Relaxed structures from a DFT study of interstitial Zn in AlN (P63mc)

They can include metastable forms and reference structures, such as a clean host or a free molecule. Learned potentials proposed many of the starting structures, and made any amorphous part.

A periodic cell (Al78N78Zn), relaxed in r2SCAN:
157
Lattice="10.8748 2.6908 4.9791 6.2141 5.3816 -9.9581 -1.5535 8.0724 9.9581" pbc="T T T"
Zn 6.228 6.015 -8.743
Al 7.942 6.291 -7.177
N 6.223 7.148 -7.214
N 10.903 6.279 -5.549
N 4.542 6.238 -5.363
N 7.891 6.23 -5.347
Al 6.215 7.183 -5.11
Al 12.451 7.185 -4.973
Al 4.643 4.45 -4.904
Al 9.395 7.196 -4.878
N 6.211 7.18 -3.12
N 12.434 7.186 -3.067
N 10.868 9.883 -3.073
N 13.974 9.864 -3.076
N 4.662 4.466 -3.03
N 7.776 4.453 -3.014
N 9.362 7.197 -3.006
N 15.54 7.225 -3.033
N 7.784 9.876 -3.042
Al 3.108 3.579 -2.479
Al 6.209 3.567 -2.468
Al 4.669 6.288 -2.514
Al 7.759 6.293 -2.534
Al 10.895 6.277 -2.453
Al 13.982 6.285 -2.493
Al 6.211 8.959 -2.515
Al 9.326 8.991 -2.452
Al 12.404 8.983 -2.483
Al 15.372 8.986 -2.214
N 3.1 3.578 -0.582
N 6.197 3.573 -0.588
N 4.66 6.276 -0.6
N 7.759 6.299 -0.628
N 10.883 6.274 -0.551
N 13.981 6.281 -0.605
N 6.209 8.972 -0.598
N 9.314 8.987 -0.566
N 12.401 8.984 -0.582
N 4.665 11.646 -0.633
N 7.759 11.67 -0.572
N 10.867 11.665 -0.578
N 13.972 11.656 -0.574
Al 7.733 4.511 -0.066
Al 6.195 12.617 -0.053
Al 3.119 1.783 -0.015
Al 4.65 4.486 -0.006
Al 10.883 4.481 0.013
Al 3.105 7.16 -0.01
Al 6.207 7.182 -0.019
Al 9.302 7.186 -0.026
Al 12.444 7.19 -0.004
Al 4.662 9.875 -0.015
Al 7.749 9.877 0.001
Al 10.857 9.876 0.022
Al 9.314 12.564 0.012
Al 12.418 12.561 0.012
Al 13.914 9.887 0.097
N 7.699 4.527 1.805
N 3.123 1.789 1.917
N 1.533 4.452 1.908
N 4.642 4.487 1.899
N 3.108 7.17 1.888
N 6.203 7.189 1.888
N 9.298 7.188 1.871
N 12.447 7.189 1.886
N 4.665 9.888 1.896
N 7.758 9.878 1.907
N 10.866 9.864 1.922
N 9.323 12.563 1.918
N 12.415 12.556 1.914
N 15.511 12.551 1.923
N 10.876 4.47 1.966
N 13.947 9.883 1.97
N 6.22 12.607 1.956
Al 9.199 3.55 2.297
Al 10.87 6.345 2.413
Al 3.104 3.589 2.505
Al 6.2 3.602 2.484
Al 1.565 6.262 2.476
Al 4.659 6.282 2.483
Al 7.751 6.285 2.469
Al 3.118 8.963 2.468
Al 6.21 8.973 2.489
Al 9.306 8.971 2.495
Al 12.416 8.967 2.526
Al 4.663 11.648 2.544
Al 7.778 11.659 2.508
Al 10.872 11.658 2.51
Al 13.968 11.672 2.529
Al 12.436 14.348 2.502
Al 9.352 14.356 2.505
N 9.128 3.565 4.118
Al 10.871 4.373 4.243
N 10.87 6.259 4.304
N 3.101 3.583 4.411
N 6.185 3.595 4.391
N 1.582 6.28 4.37
N 4.662 6.283 4.386
N 7.761 6.277 4.375
N 9.326 8.941 4.398
N 12.416 8.938 4.417
N 3.13 8.966 4.36
N 6.219 8.97 4.39
N 7.784 11.64 4.411
N 4.666 11.667 4.431
N 10.877 11.653 4.41
N 13.974 11.658 4.419
N 12.448 14.352 4.406
N 0 3.691 4.507
Al 7.754 4.481 4.949
Al 1.586 9.873 4.923
Al 14.013 15.312 4.924
Al 1.568 4.51 5.028
Al 4.651 4.496 4.984
Al 9.335 7.129 4.971
Al 12.405 7.128 4.985
Al 3.115 7.183 4.974
Al 6.216 7.173 4.974
Al 7.78 9.845 4.986
Al 4.668 9.857 4.987
Al 10.873 9.853 4.99
Al 9.329 12.556 5
Al 12.431 12.562 4.994
Al 6.243 12.511 5.066
N 0.008 7.126 6.809
N 1.619 9.898 6.791
N 9.337 7.138 6.877
N 3.106 7.184 6.879
N 6.218 7.17 6.876
N 4.671 9.856 6.878
N 7.776 9.855 6.887
N 10.879 9.859 6.89
N 9.327 12.557 6.904
N 12.43 12.561 6.894
Al 0.118 8.924 7.283
Al 1.557 6.281 7.485
Al 4.658 6.289 7.478
Al 7.765 6.277 7.479
Al 9.327 8.943 7.452
Al 3.118 8.974 7.474
Al 6.215 8.96 7.464
Al 7.783 11.646 7.496
Al 10.88 11.652 7.476
Al 10.875 6.303 7.596
N 0.19 8.945 9.104
N 9.313 8.959 9.339
N 3.133 8.972 9.377
N 6.208 8.961 9.355
N 7.773 11.661 9.402
N 10.88 11.652 9.387
Al 7.766 9.839 9.917
Al 10.882 9.826 9.91
Al 9.301 7.189 10
Al 4.671 9.865 9.967
N 7.763 9.822 11.792
N 4.677 9.874 11.868
Al 9.322 8.963 12.42

A periodic cell (Al78N78Zn, charge -1, atomic moments summing to 0.4 μB), relaxed in r2SCAN:
157
Lattice="10.8748 2.6908 4.9791 6.2141 5.3816 -9.9581 -1.5535 8.0724 9.9581" pbc="T T T"
Al 7.745 6.416 -7.194
N 4.651 6.287 -5.517
N 10.884 6.284 -5.533
N 7.77 6.449 -5.332
Al 12.457 7.181 -4.967
Al 4.594 4.497 -4.886
Al 6.171 7.223 -4.883
Al 9.368 7.226 -4.889
N 7.772 9.787 -3.166
N 7.757 4.493 -3.105
N 12.417 7.192 -3.069
N 10.874 9.877 -3.066
N 13.991 9.857 -3.069
N 4.627 4.507 -3.003
N 6.176 7.185 -3.004
N 9.348 7.193 -3.012
N 15.502 7.171 -3.012
Al 6.216 3.59 -2.515
Al 7.764 6.277 -2.512
Al 10.883 6.296 -2.455
Al 13.951 6.296 -2.471
Al 6.21 8.978 -2.481
Al 12.429 8.976 -2.471
Al 3.099 3.585 -2.449
Al 4.637 6.289 -2.434
Al 9.324 8.975 -2.449
Al 15.542 8.966 -2.447
N 1.585 1.02 -0.856
N 4.556 11.55 -0.879
N 7.914 11.565 -0.89
N 3.108 3.574 -0.553
N 6.209 3.578 -0.594
N 7.761 6.286 -0.59
N 10.864 6.298 -0.574
N 13.938 6.301 -0.576
N 6.221 8.996 -0.583
N 9.311 8.977 -0.554
N 12.413 8.976 -0.567
N 10.862 11.673 -0.566
N 13.953 11.653 -0.598
N 4.657 6.285 -0.546
Al 10.838 4.501 -0.053
Al 3.073 1.751 -0.001
Al 1.546 4.46 0.016
Al 4.665 4.477 -0.001
Al 7.754 4.491 -0.016
Al 3.103 7.172 0.023
Al 6.22 7.199 0
Al 9.306 7.185 0.013
Al 12.401 7.183 0.033
Al 4.674 9.907 -0.015
Al 7.758 9.93 0.007
Al 10.859 9.88 0.026
Al 13.961 9.87 0.027
Al 9.244 12.536 0.018
Al 12.41 12.556 0.025
Zn 6.107 12.64 1.13
N 10.824 4.508 1.823
N 15.525 12.486 1.819
N 3.069 1.777 1.928
N 1.556 4.486 1.921
N 4.668 4.487 1.896
N 7.754 4.495 1.893
N 3.106 7.177 1.92
N 6.217 7.207 1.903
N 9.316 7.181 1.919
N 12.413 7.166 1.935
N 4.661 9.922 1.913
N 7.778 9.893 1.933
N 10.875 9.87 1.929
N 13.958 9.862 1.929
N 9.333 12.548 1.945
N 12.438 12.565 1.925
N 0.007 1.805 1.95
Al 3.125 3.587 2.482
Al 6.214 3.588 2.495
Al 9.309 3.592 2.475
Al 1.557 6.276 2.498
Al 4.678 6.282 2.472
Al 7.761 6.287 2.493
Al 10.855 6.267 2.517
Al 3.119 8.981 2.474
Al 6.217 9.005 2.505
Al 9.318 8.972 2.513
Al 12.415 8.962 2.521
Al 10.887 11.665 2.523
Al 13.98 11.653 2.514
Al 9.306 14.341 2.518
Al 12.421 14.365 2.515
Al 7.803 11.662 2.65
Al 4.543 11.647 2.73
N 6.165 12.61 2.955
N -0.02 3.595 4.367
N 3.149 3.602 4.375
N 6.227 3.592 4.397
N 9.332 3.582 4.371
N 10.874 6.233 4.422
N 1.555 6.268 4.413
N 4.687 6.275 4.363
N 7.772 6.268 4.396
N 9.338 8.941 4.417
N 3.114 8.96 4.358
N 6.216 8.977 4.414
N 12.427 8.954 4.42
N 13.994 11.649 4.417
N 10.912 11.663 4.426
N 12.467 14.374 4.419
N 4.519 11.591 4.604
N 7.883 11.601 4.562
Al 1.56 4.436 4.923
Al 3.143 7.18 4.919
Al 1.586 9.889 4.938
Al 6.204 12.569 4.876
Al 10.93 4.374 5
Al 4.682 4.498 4.985
Al 7.792 4.468 4.984
Al 9.332 7.147 4.99
Al 6.225 7.173 4.98
Al 7.791 9.832 5.041
Al 10.878 9.865 5
Al 9.37 12.563 5.047
Al 12.456 12.579 4.996
Al 14.121 15.252 5.014
Al 4.643 9.823 5.055
N 3.17 7.202 6.789
N 1.612 9.9 6.809
N 0.006 7.166 6.933
N 6.219 7.165 6.878
N 9.312 7.179 6.894
N 4.664 9.837 6.935
N 7.766 9.838 6.933
N 10.874 9.866 6.911
N 9.35 12.574 6.939
N 12.428 12.566 6.905
Al 1.691 6.192 7.251
Al 0.004 9.105 7.278
Al 7.75 11.672 7.418
Al 4.667 6.287 7.49
Al 7.76 6.266 7.468
Al 10.863 6.286 7.461
Al 6.208 8.947 7.493
Al 3.105 8.959 7.478
Al 9.32 8.964 7.491
Al 10.886 11.661 7.495
Al 0.027 7.138 9.004
N 7.746 11.674 9.322
N 3.085 8.951 9.377
N 6.192 8.954 9.376
N 9.315 8.974 9.402
N 10.879 11.656 9.406
Al 9.302 7.147 9.911
Al 7.724 9.893 9.9
Al 4.638 9.856 9.962
Al 10.876 9.862 9.96
N 7.707 9.899 11.774
N 4.64 9.865 11.871
Al 9.191 8.894 12.24

A periodic cell (Al78N78Zn, charge +1, atomic moments summing to 0.7 μB), relaxed in r2SCAN:
157
Lattice="10.8748 2.6908 4.9791 6.2141 5.3816 -9.9581 -1.5535 8.0724 9.9581" pbc="T T T"
Zn 6.228 5.933 -8.863
N 6.219 7.157 -7.435
Al 7.907 6.309 -7.211
N 10.886 6.276 -5.54
N 7.848 6.247 -5.38
N 4.581 6.253 -5.395
Al 6.213 7.183 -5.029
Al 12.43 7.179 -4.96
Al 4.653 4.461 -4.903
Al 9.374 7.19 -4.881
N 6.213 7.174 -3.084
N 12.432 7.182 -3.054
N 15.552 7.231 -3.065
N 10.87 9.877 -3.067
N 13.974 9.868 -3.065
N 4.664 4.47 -3.027
N 7.776 4.46 -3.009
N 9.353 7.184 -3.003
N 7.78 9.86 -3.048
Al 3.111 3.586 -2.467
Al 6.211 3.571 -2.456
Al 4.665 6.284 -2.487
Al 7.762 6.286 -2.498
Al 13.984 6.286 -2.486
Al 6.213 8.957 -2.492
Al 9.329 8.981 -2.454
Al 12.408 8.982 -2.474
Al 10.89 6.272 -2.44
Al 15.401 9.002 -2.248
N 1.668 0.871 -0.752
N 3.095 3.577 -0.572
N 6.198 3.575 -0.572
N 4.656 6.275 -0.58
N 7.758 6.288 -0.597
N 13.993 6.284 -0.595
N 6.211 8.967 -0.583
N 9.32 8.979 -0.566
N 12.413 8.982 -0.576
N 4.662 11.633 -0.62
N 7.785 11.647 -0.586
N 10.873 11.661 -0.576
N 13.977 11.655 -0.57
N 10.884 6.27 -0.528
Al 6.239 12.534 -0.072
Al 3.118 1.79 0.012
Al 1.54 4.462 0.017
Al 4.649 4.486 0.009
Al 7.736 4.502 -0.03
Al 10.88 4.482 0.041
Al 3.102 7.164 0.008
Al 6.205 7.176 0.002
Al 9.3 7.186 -0.015
Al 12.45 7.193 -0.001
Al 4.659 9.854 0.002
Al 7.761 9.859 0.01
Al 10.864 9.872 0.024
Al 9.327 12.559 0.016
Al 12.422 12.554 0.015
Al 13.932 9.884 0.089
N 3.117 1.793 1.927
N 1.538 4.466 1.914
N 4.643 4.486 1.912
N 7.712 4.511 1.853
N 3.106 7.173 1.905
N 6.203 7.186 1.905
N 9.287 7.202 1.88
N 12.456 7.199 1.889
N 4.66 9.882 1.908
N 7.751 9.886 1.912
N 10.864 9.864 1.924
N 12.414 12.546 1.916
N 15.519 12.542 1.923
N 6.2 12.615 1.919
N 9.316 12.562 1.92
N 10.874 4.482 2.037
N 13.959 9.879 1.964
Al 9.197 3.532 2.348
Al 10.869 6.4 2.405
Al 3.102 3.594 2.514
Al 6.191 3.594 2.499
Al 1.561 6.27 2.492
Al 4.657 6.281 2.497
Al 7.749 6.287 2.487
Al 3.112 8.963 2.488
Al 6.209 8.972 2.502
Al 9.301 8.986 2.505
Al 12.421 8.979 2.529
Al 4.661 11.641 2.545
Al 7.77 11.667 2.511
Al 10.865 11.655 2.514
Al 13.97 11.666 2.529
Al 12.415 14.329 2.494
Al 9.34 14.353 2.516
Al 10.867 4.474 4.135
N 9.197 3.562 4.219
N 10.869 6.307 4.308
N 3.105 3.579 4.417
N 6.198 3.588 4.404
N 1.574 6.275 4.389
N 4.665 6.28 4.396
N 7.766 6.274 4.39
N 3.123 8.968 4.382
N 6.217 8.971 4.401
N 9.316 8.958 4.407
N 12.415 8.953 4.421
N 4.665 11.669 4.429
N 7.768 11.654 4.411
N 10.864 11.653 4.415
N 13.97 11.658 4.422
N 12.414 14.332 4.398
N 0.001 3.647 4.478
Al 13.962 15.23 4.907
Al 1.564 4.494 5.021
Al 4.654 4.492 4.993
Al 7.752 4.486 4.978
Al 3.117 7.179 4.982
Al 6.216 7.175 4.986
Al 9.322 7.156 4.984
Al 1.583 9.874 4.951
Al 4.667 9.859 4.997
Al 7.77 9.858 4.999
Al 10.867 9.859 5.002
Al 12.417 12.544 5.002
Al 9.319 12.555 5.012
Al 6.231 12.524 5.068
N 0.01 7.128 6.844
N 1.603 9.888 6.834
N 3.11 7.181 6.885
N 6.218 7.174 6.886
N 9.331 7.155 6.884
N 4.67 9.861 6.89
N 7.773 9.865 6.902
N 10.877 9.866 6.905
N 9.324 12.556 6.918
N 12.428 12.564 6.903
Al 0.118 8.91 7.334
Al 1.574 6.262 7.471
Al 4.662 6.285 7.482
Al 7.765 6.284 7.486
Al 3.125 8.97 7.481
Al 6.216 8.964 7.476
Al 9.323 8.955 7.47
Al 7.78 11.651 7.514
Al 10.876 11.657 7.496
Al 10.873 6.308 7.564
N 3.115 8.968 9.384
N 6.206 8.961 9.372
N 9.317 8.958 9.364
N 7.775 11.661 9.43
N 10.875 11.657 9.415
Al 7.764 9.837 9.939
Al 10.882 9.831 9.932
Al 9.309 7.176 9.996
Al 4.662 9.862 9.974
N 7.758 9.819 11.827
N 4.665 9.869 11.874
Al 9.322 8.947 12.426

A periodic cell (Al78N78Zn, charge -1, atomic moments summing to 0.4 μB), relaxed in r2SCAN:
157
Lattice="10.8748 2.6908 4.9791 6.2141 5.3816 -9.9581 -1.5535 8.0724 9.9581" pbc="T T T"
Al 7.722 6.315 -7.459
N 4.682 6.297 -5.563
N 7.747 6.295 -5.54
N 10.849 6.281 -5.543
Al 4.671 4.496 -4.987
Al 7.766 4.49 -4.966
Al 12.409 7.164 -4.955
Al 6.212 7.185 -4.856
Al 9.297 7.186 -4.946
N 6.205 9.044 -4.535
N 4.664 4.473 -3.096
N 7.789 4.46 -3.06
N 12.418 7.169 -3.054
N 10.9 9.856 -3.051
N 13.99 9.865 -3.084
N 9.32 7.172 -3.037
N 15.506 7.179 -3.042
N 6.211 7.055 -2.933
N 7.901 9.93 -2.835
Al 6.203 8.973 -2.592
Al 3.138 3.554 -2.547
Al 6.219 3.586 -2.491
Al 10.873 6.264 -2.467
Al 13.97 6.274 -2.462
Al 12.453 8.966 -2.476
Al 15.571 9.005 -2.498
Al 4.639 6.245 -2.438
Al 7.779 6.243 -2.432
Al 9.382 8.951 -2.39
N 1.606 0.859 -0.662
N 3.163 3.539 -0.678
N 6.209 3.579 -0.591
N 10.88 6.266 -0.558
N 13.978 6.277 -0.565
N 6.197 8.97 -0.61
N 12.449 8.974 -0.569
N 10.869 11.66 -0.576
N 13.999 11.688 -0.572
N 4.611 6.252 -0.544
N 7.776 6.269 -0.537
N 9.354 8.942 -0.508
N 4.645 11.703 -0.51
N 7.768 11.686 -0.519
Al 1.671 4.528 -0.194
Al 3.109 1.784 -0.005
Al 4.656 4.461 0.022
Al 7.752 4.471 -0.006
Al 10.875 4.466 0.012
Al 6.183 7.184 -0.036
Al 9.326 7.154 0.042
Al 12.431 7.176 0.014
Al 4.648 9.863 -0.015
Al 7.75 9.859 -0.034
Al 10.892 9.876 0.014
Al 14.011 9.885 0.009
Al 9.324 12.563 0.036
Al 12.416 12.556 0.016
Al 3.067 7.153 0.069
Al 6.217 12.565 0.058
N -0.003 1.619 1.627
N 1.701 4.493 1.621
N 3.092 1.788 1.903
N 4.659 4.459 1.923
N 7.732 4.465 1.874
N 10.868 4.466 1.929
N 6.168 7.177 1.873
N 9.31 7.16 1.947
N 12.425 7.168 1.929
N 4.642 9.862 1.903
N 7.744 9.869 1.878
N 10.874 9.883 1.891
N 13.99 9.875 1.907
N 12.396 12.546 1.92
N 6.211 12.566 1.947
N 9.309 12.557 1.93
N 3.049 7.136 1.958
N 15.385 12.624 2.142
Al 9.268 3.574 2.45
Al 7.703 6.256 2.429
Al 9.306 9 2.438
Al 3.069 3.586 2.484
Al 6.197 3.567 2.505
Al 1.458 6.142 2.536
Al 4.626 6.263 2.498
Al 10.871 6.262 2.493
Al 3.094 8.942 2.494
Al 6.199 8.966 2.479
Al 12.425 8.996 2.454
Al 4.648 11.659 2.491
Al 7.752 11.653 2.505
Al 10.853 11.664 2.514
Al 9.297 14.349 2.512
Al 12.412 14.336 2.517
Al 13.911 11.642 2.597
Zn -0.005 3.978 3.602
N 9.249 3.549 4.32
N 7.692 6.238 4.299
N 9.312 9.013 4.312
N 12.412 9.008 4.322
N 3.075 3.607 4.424
N 6.198 3.568 4.404
N 4.653 6.269 4.407
N 10.87 6.253 4.441
N 3.124 8.973 4.392
N 6.222 8.961 4.39
N 4.664 11.661 4.395
N 7.759 11.653 4.409
N 10.853 11.662 4.408
N 12.406 14.334 4.419
N 1.583 6.28 4.478
N 13.934 11.636 4.478
Al 10.866 4.32 4.779
Al 9.189 7.222 4.779
Al 4.661 4.478 4.999
Al 7.748 4.481 4.968
Al 3.123 7.195 5.003
Al 6.202 7.167 4.985
Al 1.563 9.847 4.958
Al 4.673 9.869 4.979
Al 7.774 9.858 5.006
Al 10.861 9.859 4.976
Al 12.395 12.548 5.032
Al 9.303 12.553 5.002
Al 13.945 15.248 5.023
Al 1.662 4.559 5.264
Al 10.871 6.212 6.526
N 9.165 7.183 6.597
N 1.569 9.841 6.845
N -0.009 7.143 6.911
N 3.122 7.198 6.908
N 6.2 7.162 6.889
N 7.804 9.829 6.909
N 4.678 9.868 6.881
N 10.865 9.855 6.866
N 9.319 12.549 6.904
N 12.407 12.552 6.925
Al 7.787 6.284 7.449
Al 0.032 8.941 7.426
Al 4.658 6.276 7.484
Al 9.397 8.833 7.503
Al 3.13 8.978 7.48
Al 6.231 8.957 7.473
Al 7.781 11.62 7.481
Al 10.863 11.624 7.484
Al 1.577 6.329 7.561
N 3.113 8.965 9.38
N 6.199 8.965 9.38
N 9.278 8.968 9.444
N 10.869 11.631 9.392
N 7.762 11.66 9.386
Al 10.866 9.826 9.993
Al 4.653 9.863 9.972
Al 7.74 9.872 9.975
Al 9.198 7.252 10.24
N 4.646 9.849 11.875
N 7.732 9.867 11.87
Al 9.283 9.02 12.543

A periodic cell (Al32N32Zn, charge -1, atomic moments summing to 0.5 μB), relaxed in r2SCAN:
65
Lattice="7.7677 2.6908 -4.9791 -1.5535 8.0724 -4.9791 7.7677 2.6908 4.9791" pbc="T T T"
N 4.679 9.87 -8.192
N 7.677 9.921 -7.926
Al 6.142 8.951 -7.48
N 10.902 11.741 -5.693
N 4.685 6.287 -5.56
N 7.786 6.256 -5.587
N 6.157 8.934 -5.62
N 9.295 8.941 -5.632
Al 10.992 9.846 -5.466
Al 7.718 9.883 -5.193
Al 9.363 7.14 -5.109
Al 12.469 12.569 -5.111
Al 7.792 4.494 -4.978
Al 6.26 7.175 -5.012
Al 4.707 9.855 -4.883
N 1.646 6.322 -4.765
Al -0.032 7.171 -4.819
N 3.13 8.915 -4.745
Al 3.336 7.093 -4.534
N 11.071 9.79 -3.596
N 7.696 9.891 -3.338
N 9.353 7.207 -3.2
Al 9.388 9.083 -3.151
N 4.709 4.45 -3.117
N 7.751 4.522 -3.089
N 6.284 7.187 -3.119
N 12.478 7.178 -3.079
N 14.036 9.861 -3.088
N 1.591 4.377 -2.974
N 10.789 4.588 -2.969
N 4.792 9.934 -2.986
Al 10.871 11.55 -2.94
Al 1.542 6.241 -2.651
N 3.26 7.107 -2.673
Al 3.144 9.052 -2.671
Al 12.419 9.009 -2.561
Al 3.175 3.528 -2.511
Al 6.242 3.536 -2.519
Al 9.282 3.648 -2.472
Al 7.845 6.324 -2.517
Al 10.877 6.378 -2.492
Al 6.307 8.982 -2.52
Al 4.859 6.184 -2.449
Zn 9.704 10.405 -1.271
N 1.599 0.888 -0.574
N 3.189 3.548 -0.609
N 6.264 3.534 -0.609
N 9.316 3.629 -0.63
N 4.873 6.177 -0.637
N 7.864 6.309 -0.606
N 14.031 6.312 -0.609
N 10.899 6.365 -0.62
N 6.298 8.956 -0.609
Al 10.888 4.532 -0.162
Al 4.733 4.452 0.007
Al 7.797 4.498 -0.012
Al 6.296 7.165 0
Al 12.475 7.174 -0.031
Al 3.122 1.831 0.138
Al 9.381 7.17 0.106
N 10.879 4.529 1.708
N 7.815 4.487 1.879
Al 9.405 3.55 2.392
Al 6.278 3.625 2.494
Al 7.79 6.242 2.496

A periodic cell (Al32N32Zn, charge +2), relaxed in HSE06:
65
Lattice="7.7677 2.6908 -4.9791 -1.5535 8.0724 -4.9791 7.7677 2.6908 4.9791" pbc="T T T"
N 4.687 9.93 -8.094
N 7.738 9.916 -8.093
Al 3.127 8.964 -7.467
Al 6.2 8.963 -7.446
N 7.763 6.376 -5.7
N 4.688 6.255 -5.567
N 3.099 8.955 -5.574
N 6.202 8.967 -5.564
N 9.312 8.955 -5.586
N 10.832 11.613 -5.594
Al 12.352 12.457 -5.073
Al 4.687 4.473 -4.96
Al 3.138 7.157 -4.993
Al 6.219 7.163 -4.979
Al 9.308 7.162 -4.988
Al 7.769 9.812 -4.955
Al 10.859 9.835 -4.986
Al 4.644 9.818 -4.949
Zn 7.776 3.187 -4.095
N 1.59 4.525 -3.118
N 4.664 4.472 -3.057
N 10.869 4.467 -3.065
N 6.228 7.143 -3.079
N 9.307 7.138 -3.087
N 3.109 7.163 -3.101
N 12.389 7.18 -3.063
N 4.656 9.806 -3.066
N 7.779 9.801 -3.071
N 10.881 9.87 -3.09
N 13.932 9.905 -3.114
N 7.768 4.442 -2.693
Al 3.102 3.595 -2.479
Al 1.569 6.295 -2.503
Al 4.658 6.27 -2.498
Al 10.86 6.262 -2.48
Al 3.092 8.93 -2.511
Al 6.22 8.927 -2.501
Al 9.356 8.927 -2.521
Al 12.421 8.967 -2.482
Al 7.767 6.267 -2.442
Al 6.126 3.619 -2.291
Al 9.405 3.612 -2.289
Al 0.002 1.914 -0.972
N 1.526 0.853 -0.637
N 3.081 3.565 -0.585
N 14.017 6.239 -0.634
N 4.646 6.263 -0.599
N 10.911 6.252 -0.585
N 9.386 8.929 -0.632
N 6.216 8.963 -0.6
N 7.774 6.294 -0.509
N 6.168 3.566 -0.425
N 9.348 3.564 -0.424
Al 7.857 9.755 -0.098
Al 3.09 1.779 0.009
Al 4.598 4.492 0.035
Al 7.759 4.486 -0.004
Al 10.907 4.488 0.042
Al 6.183 7.168 -0.016
Al 9.372 7.16 -0.018
N 10.911 4.493 1.92
N 7.767 4.502 2.04
Al 7.765 6.445 2.337
Al 6.122 3.515 2.374
Al 9.414 3.509 2.373

A periodic cell (Al32N32Zn, charge +1, net moment 1 μB), relaxed in HSE06:
65
Lattice="7.7677 2.6908 -4.9791 -1.5535 8.0724 -4.9791 7.7677 2.6908 4.9791" pbc="T T T"
N 4.684 9.935 -8.059
N 7.758 9.925 -8.059
Al 3.127 8.966 -7.471
Al 6.211 8.965 -7.445
N 7.758 6.303 -5.696
N 4.665 6.264 -5.569
N 6.221 8.948 -5.567
N 9.327 8.934 -5.585
N 3.116 8.95 -5.581
N 10.874 11.625 -5.59
Al 12.408 12.54 -5.077
Al 6.227 7.131 -4.993
Al 9.293 7.131 -4.999
Al 3.118 7.163 -4.993
Al 4.655 9.792 -4.956
Al 7.787 9.785 -4.953
Al 10.866 9.846 -4.989
Zn 7.788 3.296 -3.903
N 1.577 4.516 -3.104
N 4.665 4.476 -3.075
N 10.879 4.471 -3.072
N 6.231 7.127 -3.092
N 9.293 7.134 -3.091
N 3.106 7.163 -3.097
N 12.35 7.208 -3.098
N 4.666 9.791 -3.094
N 7.78 9.786 -3.089
N 10.87 9.873 -3.093
N 13.93 9.903 -3.101
Al 3.097 3.597 -2.488
Al 1.567 6.284 -2.499
Al 4.659 6.272 -2.506
Al 10.851 6.271 -2.487
Al 3.115 8.938 -2.504
Al 6.223 8.921 -2.511
Al 9.344 8.929 -2.508
Al 12.409 8.975 -2.482
N 7.777 4.442 -2.404
Al 7.764 6.288 -2.401
Al 6.077 3.603 -2.238
Al 9.469 3.595 -2.227
Al -0.007 1.784 -0.916
N 1.654 0.855 -0.779
N 13.873 6.239 -0.792
N 3.082 3.564 -0.598
N 4.651 6.269 -0.61
N 10.87 6.267 -0.594
N 9.357 8.945 -0.615
N 6.218 8.952 -0.624
N 7.76 6.328 -0.481
N 6.132 3.548 -0.381
N 9.402 3.541 -0.374
Al 7.766 4.48 -0.114
Al 7.81 9.834 -0.104
Al 3.105 1.772 -0.023
Al 4.572 4.506 0.026
Al 10.951 4.506 0.035
Al 6.177 7.188 -0.005
Al 9.346 7.181 -0.002
Al 12.435 7.163 -0.023
N 10.945 4.518 1.889
N 7.766 4.48 2.004
Al 6.103 3.53 2.29
Al 9.43 3.524 2.299
Al 7.756 6.382 2.345

A periodic cell (Al32N32Zn), relaxed in HSE06:
65
Lattice="7.7677 2.6908 -4.9791 -1.5535 8.0724 -4.9791 7.7677 2.6908 4.9791" pbc="T T T"
N 4.674 9.924 -8.021
N 7.778 9.917 -8.024
Al 3.119 8.964 -7.468
Al 6.217 8.963 -7.448
N 7.755 6.259 -5.698
N 4.652 6.27 -5.571
N 3.122 8.942 -5.58
N 6.232 8.934 -5.572
N 9.343 8.916 -5.578
N 10.913 11.642 -5.582
Al 12.46 12.624 -5.062
Al 6.235 7.111 -5.002
Al 9.28 7.108 -5.001
Al 3.103 7.164 -4.989
Al 4.662 9.774 -4.965
Al 7.799 9.766 -4.958
Al 10.872 9.86 -4.99
Zn 7.785 3.388 -3.794
N 1.573 4.507 -3.092
N 4.67 4.477 -3.085
N 10.886 4.469 -3.078
N 6.239 7.115 -3.097
N 9.28 7.126 -3.088
N 3.108 7.162 -3.091
N 12.321 7.229 -3.127
N 4.673 9.778 -3.116
N 7.776 9.771 -3.107
N 10.857 9.873 -3.092
N 13.931 9.897 -3.094
Al 3.097 3.593 -2.499
Al 1.571 6.273 -2.49
Al 4.664 6.273 -2.513
Al 10.849 6.274 -2.493
Al 3.133 8.945 -2.494
Al 6.223 8.92 -2.514
Al 9.328 8.933 -2.494
Al 12.402 8.979 -2.486
Al 7.761 6.284 -2.368
Al 6.053 3.586 -2.21
Al 9.502 3.579 -2.199
N 7.782 4.436 -2.212
N 1.734 0.853 -0.896
N 13.787 6.238 -0.909
Al -0.009 1.682 -0.834
N 3.078 3.565 -0.609
N 4.654 6.278 -0.619
N 10.842 6.28 -0.602
N 6.219 8.961 -0.632
N 9.33 8.965 -0.599
N 7.751 6.361 -0.458
N 6.102 3.533 -0.354
N 9.442 3.523 -0.349
Al 7.77 4.481 -0.165
Al 3.104 1.764 -0.051
Al 12.43 7.158 -0.054
Al 7.766 9.915 -0.09
Al 4.555 4.517 0.015
Al 10.98 4.517 0.02
Al 6.173 7.209 0.003
Al 9.328 7.202 0.013
N 7.765 4.468 1.948
N 10.97 4.535 1.859
Al 6.099 3.543 2.224
Al 9.432 3.537 2.233
Al 7.754 6.332 2.353
